Relaxed structures: CsKTeCl6

One point defect at a time was put into CsKTeCl6: Cl vacancy; Cs vacancy. The perfect cell has 36 atoms. Its lattice was held, and the atoms relaxed.

A neutral Cl vacancy in CsKTeCl6 (F-43m), 36-atom cell, spin-polarized, relaxed in PBE (GPAW):
{"group": "Cmm2", "cell": {"a": 14.936, "b": 14.936, "c": 10.562}, "sites": [["Cl", "2a", 0, 0, 0.2466], ["Cl", "2a", 0, 0, 0.7608], ["Cl", "2b", 0, 0.5, 0.2463], ["Cl", "4c", 0.25, 0.25, 0.2608], ["Cl", "4c", 0.25, 0.25, 0.7456], ["Cl", "8f", 0.1201, 0.3787, 0.9789], ["Cl", "8f", 0.1207, 0.1217, 0.0041], ["Cl", "8f", 0.1245, 0.1333, 0.508], ["Cl", "8f", 0.132, 0.3751, 0.5044], ["Cs", "4d", 0.243, 0, 0.7491], ["Cs", "4e", 0, 0.255, 0.2497], ["K", "4d", 0.2165, 0.5, 0.2469], ["K", "4e", 0, 0.2233, 0.7566], ["Te", "2a", 0, 0, 0.0098], ["Te", "2b", 0, 0.5, 0.9711], ["Te", "4c", 0.25, 0.25, 0.5047]]}

A neutral Cs vacancy in CsKTeCl6 (F-43m), 36-atom cell, spin-polarized, relaxed in PBE (GPAW):
{"group": "P-43m", "cell": {"a": 10.562}, "sites": [["Cl", "12i", 0.0098, 0.2509, 0.7491], ["Cl", "12i", 0.2493, 0.2493, 0.5088], ["Cs", "3c", 0, 0.5, 0.5], ["K", "1b", 0.5, 0.5, 0.5], ["K", "3d", 0, 0, 0.5], ["Te", "4e", 0.2475, 0.2475, 0.7525]]}
